Relaxed structures: BiSbS3

A uniaxial stress strained BiSbS3 along [1-100]. Positive strain is tensile. The atoms and the rest of the lattice relaxed, so that the only stress is the imposed one.

BiSbS3 (R3m), -3% uniaxial strain along [1-100], relaxed in PBE+D3(BJ) (GPAW):
{"group": "Cm", "cell": {"a": 6.627, "b": 3.982, "c": 9.392, "beta": 102.33}, "sites": [["Bi", "2a", 0.1, 0.5, 0.8004], ["S", "2a", 0.0021, 0, 0.0069], ["S", "2a", 0.212, 0, 0.6356], ["S", "2a", 0.2842, 0.5, 0.3558], ["Sb", "2a", 0.4018, 0, 0.2013]]}

BiSbS3 (R3m), -1.5% uniaxial strain along [1-100], relaxed in PBE+D3(BJ) (GPAW):
{"group": "Cm", "cell": {"a": 6.729, "b": 3.962, "c": 9.381, "beta": 103.25}, "sites": [["Bi", "2a", 0.0999, 0.5, 0.8003], ["S", "2a", 0.0021, 0, 0.0069], ["S", "2a", 0.2117, 0, 0.6358], ["S", "2a", 0.2849, 0.5, 0.3556], ["Sb", "2a", 0.4014, 0, 0.2014]]}

BiSbS3 (R3m), +1.5% uniaxial strain along [1-100], relaxed in PBE+D3(BJ) (GPAW):
{"group": "Cm", "cell": {"a": 6.934, "b": 3.929, "c": 9.341, "beta": 104.84}, "sites": [["Bi", "2a", 0.1001, 0.5, 0.7999], ["S", "2a", 0.0026, 0, 0.0068], ["S", "2a", 0.2125, 0, 0.636], ["S", "2a", 0.2854, 0.5, 0.3555], ["Sb", "2a", 0.3994, 0, 0.2019]]}

BiSbS3 (R3m), +3% uniaxial strain along [1-100], relaxed in PBE+D3(BJ) (GPAW):
{"group": "Cm", "cell": {"a": 7.036, "b": 3.914, "c": 9.314, "beta": 105.58}, "sites": [["Bi", "2a", 0.1002, 0.5, 0.7995], ["S", "2a", 0.0033, 0, 0.0067], ["S", "2a", 0.2132, 0, 0.6359], ["S", "2a", 0.2858, 0.5, 0.3556], ["Sb", "2a", 0.3974, 0, 0.2022]]}

BiSbS3 (R3m), +3% uniaxial strain along [1-100], other dimensions held, relaxed in PBE+D3(BJ) (GPAW):
{"group": "Cm", "cell": {"a": 7.036, "b": 3.944, "c": 9.381, "beta": 104.48}, "sites": [["Bi", "2a", 0.3966, 0, 0.1984], ["S", "2a", 0.2204, 0, 0.6487], ["S", "2a", 0.2803, 0.5, 0.3595], ["S", "2a", 0.4966, 0.5, 0.9934], ["Sb", "2a", 0.1061, 0.5, 0.7999]]}
